Crystal record: Hg4PoTe3 (Pm-3m)

Hg4PoTe3 was built from HgPo (Fm-3m) by replacing 75% of the Po by Te in an ordered pattern.

Method
The geometry is from r2SCAN (our DFT code, 600 eV cutoff) under symmetry constraints. Values from the hybrid HSE06 (our DFT code) and PBEsol (our DFT code) follow a separate relaxation.

Computing times, on virtual CPUs of a shared AMD EPYC server
Method | k-points | One run
r2SCAN (our DFT code) | 6×6×6 | 54 s on 1 CPU
PBEsol (our DFT code) | 6×6×6 | 46 s on 1 CPU
SCAN (VASP) | 6×6×6 | not given
OFR2 (VASP) | 6×6×6 | not given
HSE06 (our DFT code) | 5×5×5 | 61 s on 8 CPUs
RPA@r2SCAN (VASP) | n/a | not given
One run is the wall time to compute the 8-atom cell from scratch, at fixed geometry with those k-points, plus any analysis of its bands, orbitals and charges, which differs between methods. The RPA's time for a cell covers about twenty starts of its program, on the primitive cell and several k-meshes, which count as one run.

r2SCAN: This metal's shear constants change too much with the k-mesh or smearing to give. Spin-orbit coupling splits the 6p bands of Po by 2 eV or more, so the gaps, masses and densities of states of a method without it are rough. HSE06 tends to make a metal's bands too wide and its moments too large, so a GGA is often nearer to measurement. The density of states is a broadened average over interpolated bands, and can be 20% or more from the value at the Fermi level itself.

Properties
Property | r2SCAN | HSE06 | PBEsol
Formation energy (eV/atom) | −0.037 | −0.044 | −0.050
Volume per atom (Å³) | 28.81 | 28.60 | 27.59
Bulk modulus (GPa) | 52 | 53 | 58
Density of states within 0.4 eV of E_F (states/eV per atom) | 0.52 | 0.44 | 0.52

It has no band gap in r2SCAN, and the states at the Fermi level are mainly Te p and Po p. It has none in HSE06 either.

Stability
At 0 K, PBEsol finds no imaginary vibration at the zone centre, though the machine-learned potential PET-MAD-S 1.6 finds it unstable, with imaginary vibration in a supercell of 64 atoms (down to 30i cm⁻¹). Its r2SCAN energy of mixing from HgPo and HgTe in the Fm-3m structure is +4 meV/atom. The RPA's numerical error is about 5 meV per atom in a crystal with a clear gap and 15 in one without, or at times three times that, so it doesn't resolve smaller differences. In RPA@r2SCAN (VASP), at the r2SCAN geometry, this crystal's formation energy from the elements is 0.001 eV/atom, and its energy of mixing from HgPo and HgTe in the Fm-3m structure is 16.3 meV/atom.

Structure
The crystal is cubic (Pm-3m). Its primitive cell in extended XYZ format, in Å:
8
Lattice="-6.1315 0 0 0 0 6.1315 0 6.1315 0" pbc="T T T"
Hg 0 0 0
Hg 0 3.066 3.066
Hg -3.066 3.066 0
Hg -3.066 0 3.066
Te -3.066 3.066 3.066
Te -3.066 0 0
Te 0 0 3.066
Po 0 3.066 0